Monoclinic Ag3SnSb from first principles

The starting structure is a calculated one from the Alexandria database (agm003732435).

Structure relaxed by PBEsol in our DFT code. Relaxed separately: the hybrid HSE06 (our DFT code), the machine-learned potential PET-OMat-S and r2SCAN (our DFT code).

Computing times, on virtual CPUs of a shared AMD EPYC server
Method | k-points | One run
PBEsol (our DFT code) | 5×7×4 | 57 s on 1 CPU
r2SCAN (our DFT code) | 5×7×4 | 49 s on 1 CPU
HSE06 (our DFT code) | 5×7×4 | 2.4 min on 8 CPUs
PET-OMat-S | n/a | under 1 s on 1 CPU
One run is the wall time to compute the 10-atom cell from scratch, at fixed geometry with those k-points, plus any analysis of its bands, orbitals and charges, which differs between methods.

PBEsol: This metal's shear constants change too much with the k-mesh or smearing to give. HSE06 tends to make a metal's bands too wide and its moments too large, so a GGA is often nearer to measurement. The density of states is a broadened average over interpolated bands, and can be 20% or more from the value at the Fermi level itself. The k-mesh alone can make changes of about 3% in the density of states, so its trend here is hardly resolved.

Monoclinic, P21/m (No. 11), with a = 5.803 Å, b = 4.307 Å, c = 8.465 Å, β = 101.1°
Ag 2e (0.045, 3/4, 0.223), 2e (0.150, 3/4, 0.580), 2e (0.436, 1/4, 0.759)
Sn 2e (0.333, 1/4, 0.387)
Sb 2e (0.756, 1/4, 0.059)

Property | PBEsol | HSE06 | PET-OMat-S | r2SCAN
Formation energy (eV/atom) | 0.037 | 0.071 | 0.040 | 0.108
Volume per atom (Å³) | 20.76 | 21.71 | 22.10 | 21.54
Bulk modulus (GPa) | 86 | n/a | n/a | n/a
Density of states within 0.4 eV of E_F (states/eV per atom) | 0.38 | 0.32 | n/a | 0.36

It has no band gap in PBEsol. It has none in HSE06 either. VdW-DF2 in the program VASP disagrees on the volume per atom, giving 25.25 Å³.

At 0 K, PBEsol finds no imaginary vibration at the zone centre, though PET-OMat-S finds almost no stiffness against one strain. In PBEsol it is unstable against its elements.